Relaxed structures: Sc3Zr

In Sc3Zr, every Sc atom was replaced by Mg, Ti or Hf. Each began in the structure of Sc3Zr, and the atoms and the lattice relaxed within its symmetry.

Sc3Zr (P-6m2), relaxed in PBEsol (our DFT code):
{"group": "P-6m2", "cell": {"a": 3.252, "c": 10.152}, "sites": [["Sc", "1a", 0, 0, 0], ["Sc", "2h", "1/3", "2/3", 0.2541], ["Zr", "1b", 0, 0, 0.5]]}

Sc3Zr (P-6m2), relaxed in r2SCAN-L (VASP):
{"group": "P-6m2", "cell": {"a": 3.289, "c": 10.33}, "sites": [["Sc", "1a", 0, 0, 0], ["Sc", "2h", "1/3", "2/3", 0.2542], ["Zr", "1b", 0, 0, 0.5]]}

Sc3Zr (P-6m2), relaxed in HSE06 (our DFT code):
{"group": "P-6m2", "cell": {"a": 3.309, "c": 10.437}, "sites": [["Sc", "1a", 0, 0, 0], ["Sc", "2h", "1/3", "2/3", 0.257], ["Zr", "1b", 0, 0, 0.5]]}

Sc3Zr (P-6m2), relaxed in HISS+SOC (our DFT code):
{"group": "P-6m2", "cell": {"a": 3.32, "c": 10.554}, "sites": [["Sc", "1a", 0, 0, 0], ["Sc", "2h", "1/3", "2/3", 0.2579], ["Zr", "1b", 0, 0, 0.5]]}

Mg3Zr (P-6m2), relaxed in PBEsol (our DFT code):
{"group": "P-6m2", "cell": {"a": 3.093, "c": 10.547}, "sites": [["Mg", "1a", 0, 0, 0], ["Mg", "2h", "1/3", "2/3", 0.2484], ["Zr", "1b", 0, 0, 0.5]]}

Mg3Zr (P-6m2), relaxed in LDA (GPAW):
{"group": "P-6m2", "cell": {"a": 3.051, "c": 10.396}, "sites": [["Mg", "1a", 0, 0, 0], ["Mg", "2h", "1/3", "2/3", 0.2479], ["Zr", "1b", 0, 0, 0.5]]}

Mg3Zr (P-6m2), relaxed in r2SCAN (our DFT code):
{"group": "P-6m2", "cell": {"a": 3.116, "c": 10.614}, "sites": [["Mg", "1a", 0, 0, 0], ["Mg", "2h", "1/3", "2/3", 0.247], ["Zr", "1b", 0, 0, 0.5]]}

Mg3Zr (P-6m2), relaxed in r2SCAN-L (VASP):
{"group": "P-6m2", "cell": {"a": 3.1, "c": 10.513}, "sites": [["Mg", "1a", 0, 0, 0], ["Mg", "2h", "1/3", "2/3", 0.2462], ["Zr", "1b", 0, 0, 0.5]]}

Mg3Zr (P-6m2), relaxed in HSE06 (our DFT code):
{"group": "P-6m2", "cell": {"a": 3.124, "c": 10.608}, "sites": [["Mg", "1a", 0, 0, 0], ["Mg", "2h", "1/3", "2/3", 0.2482], ["Zr", "1b", 0, 0, 0.5]]}

Mg3Zr (P-6m2), relaxed in HISS+SOC (our DFT code):
{"group": "P-6m2", "cell": {"a": 3.135, "c": 10.618}, "sites": [["Mg", "1a", 0, 0, 0], ["Mg", "2h", "1/3", "2/3", 0.2488], ["Zr", "1b", 0, 0, 0.5]]}

Ti3Zr (P-6m2), relaxed in PBEsol (our DFT code):
{"group": "P-6m2", "cell": {"a": 2.966, "c": 9.534}, "sites": [["Ti", "1a", 0, 0, 0], ["Ti", "2h", "1/3", "2/3", 0.2349], ["Zr", "1b", 0, 0, 0.5]]}

Ti3Zr (P-6m2), relaxed in LDA (GPAW):
{"group": "P-6m2", "cell": {"a": 2.923, "c": 9.44}, "sites": [["Ti", "1a", 0, 0, 0], ["Ti", "2h", "1/3", "2/3", 0.2342], ["Zr", "1b", 0, 0, 0.5]]}

Ti3Zr (P-6m2), relaxed in r2SCAN (our DFT code):
{"group": "P-6m2", "cell": {"a": 3.011, "c": 9.601}, "sites": [["Ti", "1a", 0, 0, 0], ["Ti", "2h", "1/3", "2/3", 0.2355], ["Zr", "1b", 0, 0, 0.5]]}

Ti3Zr (P-6m2), relaxed in r2SCAN-L (VASP):
{"group": "P-6m2", "cell": {"a": 3.008, "c": 9.612}, "sites": [["Ti", "1a", 0, 0, 0], ["Ti", "2h", "1/3", "2/3", 0.2356], ["Zr", "1b", 0, 0, 0.5]]}

Ti3Zr (P-6m2), relaxed in HSE06 (our DFT code):
{"group": "P-6m2", "cell": {"a": 3.006, "c": 9.568}, "sites": [["Ti", "1a", 0, 0, 0], ["Ti", "2h", "1/3", "2/3", 0.2354], ["Zr", "1b", 0, 0, 0.5]]}

Ti3Zr (P-6m2), relaxed in HISS+SOC (our DFT code):
{"group": "P-6m2", "cell": {"a": 3.011, "c": 9.533}, "sites": [["Ti", "1a", 0, 0, 0], ["Ti", "2h", "1/3", "2/3", 0.2357], ["Zr", "1b", 0, 0, 0.5]]}

Hf3Zr (P-6m2), relaxed in PBEsol (our DFT code):
{"group": "P-6m2", "cell": {"a": 3.164, "c": 10.069}, "sites": [["Hf", "1a", 0, 0, 0], ["Hf", "2h", "1/3", "2/3", 0.2476], ["Zr", "1b", 0, 0, 0.5]]}

Hf3Zr (P-6m2), relaxed in LDA (GPAW):
{"group": "P-6m2", "cell": {"a": 3.128, "c": 9.963}, "sites": [["Hf", "1a", 0, 0, 0], ["Hf", "2h", "1/3", "2/3", 0.2475], ["Zr", "1b", 0, 0, 0.5]]}

Hf3Zr (P-6m2), relaxed in r2SCAN (our DFT code):
{"group": "P-6m2", "cell": {"a": 3.208, "c": 10.158}, "sites": [["Hf", "1a", 0, 0, 0], ["Hf", "2h", "1/3", "2/3", 0.2474], ["Zr", "1b", 0, 0, 0.5]]}

Hf3Zr (P-6m2), relaxed in r2SCAN-L (VASP):
{"group": "P-6m2", "cell": {"a": 3.205, "c": 10.177}, "sites": [["Hf", "1a", 0, 0, 0], ["Hf", "2h", "1/3", "2/3", 0.2473], ["Zr", "1b", 0, 0, 0.5]]}

Hf3Zr (P-6m2), relaxed in HSE06 (our DFT code):
{"group": "P-6m2", "cell": {"a": 3.228, "c": 10.168}, "sites": [["Hf", "1a", 0, 0, 0], ["Hf", "2h", "1/3", "2/3", 0.2483], ["Zr", "1b", 0, 0, 0.5]]}

Hf3Zr (P-6m2), relaxed in HISS+SOC (our DFT code):
{"group": "P-6m2", "cell": {"a": 3.231, "c": 10.177}, "sites": [["Hf", "1a", 0, 0, 0], ["Hf", "2h", "1/3", "2/3", 0.2479], ["Zr", "1b", 0, 0, 0.5]]}

Ti3Zr (P-6m2), held on the lattice of Sc3Zr, relaxed in PBEsol (our DFT code):
{"group": "P-6m2", "cell": {"a": 3.252, "c": 10.152}, "sites": [["Ti", "1a", 0, 0, 0], ["Ti", "2h", "1/3", "2/3", 0.2344], ["Zr", "1b", 0, 0, 0.5]]}

Ti3Zr (P-6m2), held on the lattice of Sc3Zr, relaxed in LDA (GPAW):
{"group": "P-6m2", "cell": {"a": 3.205, "c": 10.008}, "sites": [["Ti", "1a", 0, 0, 0], ["Ti", "2h", "1/3", "2/3", 0.2335], ["Zr", "1b", 0, 0, 0.5]]}

Ti3Zr (P-6m2), held on the lattice of Sc3Zr, relaxed in r2SCAN (our DFT code):
{"group": "P-6m2", "cell": {"a": 3.305, "c": 10.35}, "sites": [["Ti", "1a", 0, 0, 0], ["Ti", "2h", "1/3", "2/3", 0.235], ["Zr", "1b", 0, 0, 0.5]]}

Ti3Zr (P-6m2), held on the lattice of Sc3Zr, relaxed in r2SCAN-L (VASP):
{"group": "P-6m2", "cell": {"a": 3.288, "c": 10.33}, "sites": [["Ti", "1a", 0, 0, 0], ["Ti", "2h", "1/3", "2/3", 0.2349], ["Zr", "1b", 0, 0, 0.5]]}

Ti3Zr (P-6m2), held on the lattice of Sc3Zr, relaxed in HSE06 (our DFT code):
{"group": "P-6m2", "cell": {"a": 3.31, "c": 10.433}, "sites": [["Ti", "1a", 0, 0, 0], ["Ti", "2h", "1/3", "2/3", 0.2347], ["Zr", "1b", 0, 0, 0.5]]}

Ti3Zr (P-6m2), held on the lattice of Sc3Zr, relaxed in HISS+SOC (our DFT code):
{"group": "P-6m2", "cell": {"a": 3.32, "c": 10.553}, "sites": [["Ti", "1a", 0, 0, 0], ["Ti", "2h", "1/3", "2/3", 0.2368], ["Zr", "1b", 0, 0, 0.5]]}
